Crystal record: Fe4CoPb2 (R-3m)

Fe4CoPb2 was built from Fe4CoGe2 (R-3m) by replacing Ge by Pb.

Method
PBEsol: plane-wave DFT (VASP), gave the structure
MACE-MPA-0: machine-learned potential, relaxed for itself
r2SCAN: meta-GGA DFT (VASP), at the PBEsol geometry

Computing times, on virtual CPUs of a shared Intel Xeon server
Method | k-points | One run
PBEsol (VASP) | 12×12×12 | not given
r2SCAN (VASP) | 12×12×12 | not given
MACE-MPA-0 | n/a | under 1 s on 1 CPU
PBEsol+DMFT (w2dynamics) | 10×10×10 | 16 min on 8 CPUs
One run is the wall time to compute the 7-atom cell from scratch, at fixed geometry with those k-points, plus any analysis of its bands, orbitals and charges, which differs between methods. DMFT's k-points and times are for primitive cells, which can have fewer atoms, and one run covers its bands and all the iterations of its loop.

A machine-learned potential finds that this structure, once disturbed, distorts and gains at least 60 meV per atom. The density of states is a broadened average over interpolated bands, and can be 20% or more from the value at the Fermi level itself. The spins were started parallel, and another order may lie lower.

Structure
The crystal is trigonal (R-3m). Its primitive cell in POSCAR format:
Fe4CoPb2
1.0
4.1872 0 0
-2.0936 -3.6263 0
0 2.4175 -6.7194
Fe Co Pb
4 1 2
Direct
0.8598 0.7195 0.5793
0.1402 0.2805 0.4207
0.5555 0.111 0.6665
0.4445 0.889 0.3335
0 0 0
0.7235 0.447 0.1706
0.2765 0.553 0.8294

Properties
Formation energy (eV/atom): PBEsol gives 0.362, MACE-MPA-0 gives 0.416
Spin moment per atom (μB): PBEsol gives 1.49, r2SCAN gives 1.66
Volume per atom (Å³): PBEsol gives 14.58, MACE-MPA-0 gives 15.47
Bulk modulus (GPa): MACE-MPA-0 gives 112
Density of states at E_F (states/eV per atom): PBEsol gives 0.61, r2SCAN gives 0.44

It has no band gap in PBEsol, and the states at the Fermi level are mainly Fe d and Co d. Dynamical mean-field theory (PBEsol+DMFT in w2dynamics; U = 7.3 eV and J = 0.88 eV on Co d; U = 6.6 eV and J = 0.82 eV on Fe d) describes the paramagnet at 600 K. Such results depend on U and J. The paramagnet is a bad metal, in which d electrons of Fe scatter too strongly to form quasiparticles, so it has no mass enhancement. It has unscreened d moments of up to 2.2 μB.

Stability
At 0 K, MACE-MPA-0 finds it unstable, with imaginary vibration in a supercell of 28 atoms (down to 67i cm⁻¹). In PBEsol it is unstable against its elements.